Relaxed structures: HgF

In HgF, every Hg atom was replaced by Cu, Ag, In or Au. Each began in the structure of HgF, and the atoms and the lattice relaxed within its symmetry.

HgF (I4/mmm), relaxed in rVV10 (our DFT code):
{"group": "I4/mmm", "cell": {"a": 3.689, "c": 11.124}, "sites": [["F", "4e", 0, 0, 0.3141], ["Hg", "4e", 0, 0, 0.1162]]}

HgF (I4/mmm), relaxed in LDA (SIESTA):
{"group": "I4/mmm", "cell": {"a": 3.404, "c": 11.122}, "sites": [["F", "4e", 0, 0, 0.3123], ["Hg", "4e", 0, 0, 0.1141]]}

CuF (I4/mmm), spin-polarized, unstable to distortion according to a learned potential, relaxed in r2SCAN+rVV10 (our DFT code):
{"group": "I4/mmm", "cell": {"a": 3.001, "c": 10.145}, "sites": [["Cu", "4e", 0, 0, 0.1205], ["F", "4e", 0, 0, 0.3509]]}

CuF (I4/mmm), spin-polarized, unstable to distortion according to a learned potential, relaxed in rVV10 (our DFT code):
{"group": "I4/mmm", "cell": {"a": 3.066, "c": 10.408}, "sites": [["Cu", "4e", 0, 0, 0.12], ["F", "4e", 0, 0, 0.3517]]}

AgF (I4/mmm), unstable to distortion according to a learned potential, relaxed in r2SCAN+rVV10 (our DFT code):
{"group": "I4/mmm", "cell": {"a": 3.341, "c": 10.764}, "sites": [["Ag", "4e", 0, 0, 0.1288], ["F", "4e", 0, 0, 0.3599]]}

AgF (I4/mmm), unstable to distortion according to a learned potential, relaxed in rVV10 (our DFT code):
{"group": "I4/mmm", "cell": {"a": 3.396, "c": 11.046}, "sites": [["Ag", "4e", 0, 0, 0.1276], ["F", "4e", 0, 0, 0.358]]}

InF (I4/mmm), unstable to distortion according to a learned potential, relaxed in r2SCAN+rVV10 (our DFT code):
{"group": "I4/mmm", "cell": {"a": 3.497, "c": 14.85}, "sites": [["F", "4e", 0, 0, 0.2951], ["In", "4e", 0, 0, 0.1421]]}

InF (I4/mmm), unstable to distortion according to a learned potential, relaxed in rVV10 (our DFT code):
{"group": "I4/mmm", "cell": {"a": 3.615, "c": 14.416}, "sites": [["F", "4e", 0, 0, 0.3025], ["In", "4e", 0, 0, 0.1395]]}

AuF (I4/mmm), unstable to distortion according to a learned potential, relaxed in r2SCAN+rVV10 (our DFT code) (doubtful):
{"group": "I4/mmm", "cell": {"a": 3.432, "c": 10.469}, "sites": [["Au", "4e", 0, 0, 0.125], ["F", "4e", 0, 0, 0.3537]]}

AuF (I4/mmm), unstable to distortion according to a learned potential, relaxed in rVV10 (our DFT code):
{"group": "I4/mmm", "cell": {"a": 3.488, "c": 10.812}, "sites": [["Au", "4e", 0, 0, 0.1232], ["F", "4e", 0, 0, 0.3483]]}

AuF (I4/mmm), unstable to distortion according to a learned potential, relaxed in LDA (SIESTA):
{"group": "I4/mmm", "cell": {"a": 3.361, "c": 10.254}, "sites": [["Au", "4e", 0, 0, 0.1302], ["F", "4e", 0, 0, 0.3656]]}

AgF (I4/mmm), held on the lattice of HgF, relaxed in r2SCAN+rVV10 (our DFT code):
{"group": "I4/mmm", "cell": {"a": 3.593, "c": 11.016}, "sites": [["Ag", "4e", 0, 0, 0.1339], ["F", "4e", 0, 0, 0.3537]]}

AgF (I4/mmm), held on the lattice of HgF, relaxed in rVV10 (our DFT code):
{"group": "I4/mmm", "cell": {"a": 3.689, "c": 11.124}, "sites": [["Ag", "4e", 0, 0, 0.1334], ["F", "4e", 0, 0, 0.3523]]}
